Relaxed structures: Ru3Al2Co7

In Ru3Al2Co7, every Al atom was replaced by Ni, Cu, Zn or Ag. Each began in the structure of Ru3Al2Co7, and the atoms and the lattice relaxed within its symmetry.

Ru3Al2Co7 (P3m1), spin-polarized, relaxed in PBEsol (Quantum ESPRESSO):
{"group": "P3m1", "cell": {"a": 2.609, "c": 23.69}, "sites": [["Al", "1b", "1/3", "2/3", 0.043], ["Al", "1b", "1/3", "2/3", 0.3755], ["Co", "1b", "1/3", "2/3", 0.5381], ["Co", "1b", "1/3", "2/3", 0.8803], ["Co", "1c", "2/3", "1/3", 0.1251], ["Co", "1c", "2/3", "1/3", 0.2934], ["Co", "1c", "2/3", "1/3", 0.4583], ["Co", "1c", "2/3", "1/3", 0.6183], ["Co", "1c", "2/3", "1/3", 0.9598], ["Ru", "1b", "1/3", "2/3", 0.2093], ["Ru", "1b", "1/3", "2/3", 0.7048], ["Ru", "1c", "2/3", "1/3", 0.7941]]}

Ru3Cu2Co7 (P3m1), held on the lattice of Ru3Al2Co7, spin-polarized, relaxed in PBEsol (Quantum ESPRESSO):
{"group": "P3m1", "cell": {"a": 2.609, "c": 23.689}, "sites": [["Co", "1b", "1/3", "2/3", 0.5387], ["Co", "1b", "1/3", "2/3", 0.8799], ["Co", "1c", "2/3", "1/3", 0.1259], ["Co", "1c", "2/3", "1/3", 0.2924], ["Co", "1c", "2/3", "1/3", 0.4604], ["Co", "1c", "2/3", "1/3", 0.6193], ["Co", "1c", "2/3", "1/3", 0.958], ["Cu", "1b", "1/3", "2/3", 0.042], ["Cu", "1b", "1/3", "2/3", 0.3763], ["Ru", "1b", "1/3", "2/3", 0.2091], ["Ru", "1b", "1/3", "2/3", 0.7048], ["Ru", "1c", "2/3", "1/3", 0.7933]]}
